Relaxed structures: InSbSTe2

Sheets with different numbers of (0001) layers were taken from layered InSbSTe2, stacked as in the bulk. Indices refer to the conventional cell of the ordered crystal (R3m). Each sheet stands free in vacuum, and its atoms and in-plane lattice relaxed.

A sheet of InSbSTe2 (R3m), 1 layer, relaxed in PBE+D3(BJ) (VASP):
5
Lattice="4.1482 0 0 -2.0741 3.5925 0 0 0 19.7383" pbc="T T F"
S 0 2.395 6.463
Sb 2.074 1.197 7.725
Te 0 0 9.749
In 0 2.395 11.735
Te 2.074 1.197 13.284

A sheet of InSbSTe2 (R3m), 2 layers, relaxed in PBE+D3(BJ) (VASP):
10
Lattice="4.1614 0 0 -2.0807 3.6039 0 0 0 29.0465" pbc="T T F"
S 0 2.403 6.426
Sb 2.081 1.201 7.675
Te 0 0 9.695
In 0 2.403 11.671
Te 2.081 1.201 13.21
S 0 0 15.837
Sb 0 2.403 17.107
Te 2.081 1.201 19.105
In 0 0 21.091
Te 0 2.403 22.633

A sheet of InSbSTe2 (R3m), 3 layers, relaxed in PBE+D3(BJ) (VASP):
15
Lattice="4.1666 0 0 -2.0833 3.6084 0 0 0 38.3547" pbc="T T F"
S 0 2.406 6.402
Sb 2.083 1.203 7.648
Te 0 0 9.665
In 0 2.406 11.639
Te 2.083 1.203 13.175
S 0 0 15.793
Sb 0 2.406 17.055
Te 2.083 1.203 19.051
In 0 0 21.028
Te 0 2.406 22.563
S 2.083 1.203 25.182
Sb 0 0 26.449
Te 0 2.406 28.444
In 2.083 1.203 30.428
Te 0 0 31.967
